Computed properties of Y4Co2InGa3 (Cm)

Y4Co2InGa3 was modelled from Y2CoGa2 (C2/m) by replacing 25% of the Ga by In in an ordered pattern.

Structure relaxed by PBEsol in the program VASP. Relaxed separately: the machine-learned potential PET-OMat-S.

Computing times, on virtual CPUs of a shared Intel Xeon server
Method | k-points | One run
PBEsol (VASP) | 9×9×4 | 2.9 min on 12 CPUs
PET-OMat-S | n/a | under 1 s on 1 CPU
One run is the wall time to compute the 10-atom cell from scratch, at fixed geometry with those k-points, plus any analysis of its bands, orbitals and charges, which differs between methods.

The cell's proportions changed by 23% as it relaxed. The properties listed below are for a state with no moment on Co. The density of states is a broadened average over interpolated bands, and can be 20% or more from the value at the Fermi level itself.

The crystal is monoclinic (Cm). Its primitive cell in POSCAR format:
Y4Co2InGa3
1.0
5.4407 -1.88 0.1988
5.4407 1.88 0.1988
-4.543 0 9.7821
Co In Ga Y
2 1 3 4
Direct
0.3049 0.3049 0.6864
0.6799 0.6799 0.3073
0.3328 0.3328 0.4457
0.6807 0.6807 0.5584
0.4672 0.4672 0.107
0.5257 0.5257 0.8908
0.007 0.007 0.3327
0.0073 0.0073 0.6765
0.1891 0.1891 0.1196
0.8054 0.8054 0.8756

Property | Method and value
Formation energy (eV/atom) | PBEsol gives −0.517, PET-OMat-S gives −0.488
Volume per atom (Å³) | PBEsol gives 20.35, PET-OMat-S gives 21.32
Bulk modulus (GPa) | PET-OMat-S gives 69
Density of states within 0.4 eV of E_F (states/eV per atom) | PBEsol gives 0.77

It has no band gap in PBEsol, and the states at the Fermi level are mainly Co d and Y d.

At 0 K, PET-OMat-S finds no imaginary vibration in a supercell of 40 atoms.